Relaxed structures: V6PN2

The N and P atoms of V6PN2 were arranged in different patterns on the sites that they share. All patterns used one cell of 18 atoms with 6 of these sites, and the atoms and the lattice relaxed.

V6PN2 (P-31m), P-31m order with 67% unlike pairs, relaxed in LDA (Quantum ESPRESSO):
{"group": "P-31m", "cell": {"a": 5.106, "c": 4.519}, "sites": [["N", "2d", "1/3", "2/3", 0.5], ["P", "1a", 0, 0, 0], ["V", "6k", 0, 0.3711, 0.2531]]}
